Relaxed structures: Sr2PtPd3As4

Biaxial strain was applied to Sr2PtPd3As4 in the (001) plane. Positive strain is tensile. Indices refer to the conventional cell of the ordered crystal (Cm). On the tetragonal axes of the simpler crystal in which Pd and Pt aren't told apart, (001) is of the type {101}. The atoms and the rest of the lattice relaxed, so that the only stress is the imposed one.

Sr2PtPd3As4 (Cm), relaxed in PBE (VASP):
{"group": "Cm", "cell": {"a": 11.174, "b": 4.476, "c": 9.03, "beta": 113.6}, "sites": [["As", "2a", 0.1231, 0.5, 0.8243], ["As", "2a", 0.1359, 0.5, 0.3342], ["As", "2a", 0.3667, 0, 0.6695], ["As", "2a", 0.374, 0, 0.1727], ["Pd", "2a", 0.2433, 0, 0.8586], ["Pd", "2a", 0.2536, 0.5, 0.6512], ["Pd", "2a", 0.2558, 0.5, 0.1399], ["Pt", "2a", 0.2478, 0, 0.3498], ["Sr", "2a", 0.0001, 0, 0.9992], ["Sr", "2a", 0.4998, 0.5, 0.5005]]}

Sr2PtPd3As4 (Cm), -2.4% biaxial strain in the (001) plane, relaxed in PBE (VASP):
{"group": "Cm", "cell": {"a": 10.904, "b": 4.368, "c": 9.213, "beta": 113.04}, "sites": [["As", "2a", 0.1228, 0.5, 0.8302], ["As", "2a", 0.1351, 0.5, 0.3412], ["As", "2a", 0.3673, 0, 0.6639], ["As", "2a", 0.3757, 0, 0.1677], ["Pd", "2a", 0.2431, 0, 0.854], ["Pd", "2a", 0.2541, 0.5, 0.656], ["Pd", "2a", 0.2572, 0.5, 0.1447], ["Pt", "2a", 0.2453, 0, 0.3426], ["Sr", "2a", 0.4994, 0.5, 0.5007], ["Sr", "2a", 0.5, 0.5, 0.9989]]}

Sr2PtPd3As4 (Cm), -1.2% biaxial strain in the (001) plane, relaxed in PBE (VASP):
{"group": "Cm", "cell": {"a": 11.04, "b": 4.422, "c": 9.106, "beta": 113.27}, "sites": [["As", "2a", 0.125, 0.5, 0.8294], ["As", "2a", 0.1329, 0.5, 0.333], ["As", "2a", 0.3647, 0, 0.6628], ["As", "2a", 0.3773, 0, 0.1732], ["Pd", "2a", 0.2437, 0, 0.8582], ["Pd", "2a", 0.2464, 0, 0.3468], ["Pd", "2a", 0.2566, 0.5, 0.143], ["Pt", "2a", 0.2532, 0.5, 0.6532], ["Sr", "2a", 0.0003, 0, 0.4993], ["Sr", "2a", 0.5, 0.5, 0.001]]}

Sr2PtPd3As4 (Cm), +1.2% biaxial strain in the (001) plane, relaxed in PBE (VASP):
{"group": "Cm", "cell": {"a": 11.308, "b": 4.53, "c": 8.969, "beta": 113.99}, "sites": [["As", "2a", 0.1269, 0.5, 0.8251], ["As", "2a", 0.1337, 0.5, 0.3279], ["As", "2a", 0.3633, 0, 0.6684], ["As", "2a", 0.3765, 0, 0.1782], ["Pd", "2a", 0.2447, 0, 0.862], ["Pd", "2a", 0.2466, 0, 0.3506], ["Pd", "2a", 0.2569, 0.5, 0.14], ["Pt", "2a", 0.2514, 0.5, 0.6475], ["Sr", "2a", 0.0003, 0, 0.4998], ["Sr", "2a", 0.4997, 0.5, 0.0005]]}

Sr2PtPd3As4 (Cm), +2.4% biaxial strain in the (001) plane, relaxed in PBE (VASP):
{"group": "Cm", "cell": {"a": 11.442, "b": 4.583, "c": 8.913, "beta": 114.39}, "sites": [["As", "2a", 0.128, 0.5, 0.823], ["As", "2a", 0.134, 0.5, 0.325], ["As", "2a", 0.3624, 0, 0.671], ["As", "2a", 0.3764, 0, 0.1811], ["Pd", "2a", 0.2456, 0, 0.8643], ["Pd", "2a", 0.2468, 0, 0.3525], ["Pd", "2a", 0.257, 0.5, 0.1385], ["Pt", "2a", 0.2501, 0.5, 0.6446], ["Sr", "2a", 0.0002, 0, 0.5001], ["Sr", "2a", 0.4995, 0.5, 0]]}

Sr2PtPd3As4 (Cm), +2.4% biaxial strain in the (001) plane, other dimensions held, relaxed in PBE (VASP):
{"group": "Cm", "cell": {"a": 11.442, "b": 4.583, "c": 9.066, "beta": 114.1}, "sites": [["As", "2a", 0.1259, 0.5, 0.824], ["As", "2a", 0.1403, 0.5, 0.3346], ["As", "2a", 0.3635, 0, 0.6695], ["As", "2a", 0.3693, 0, 0.1717], ["Pd", "2a", 0.2416, 0, 0.8561], ["Pd", "2a", 0.2548, 0.5, 0.6527], ["Pd", "2a", 0.2557, 0.5, 0.1412], ["Pt", "2a", 0.2486, 0, 0.3502], ["Sr", "2a", 0.0006, 0, 0], ["Sr", "2a", 0.4997, 0.5, 0.4999]]}
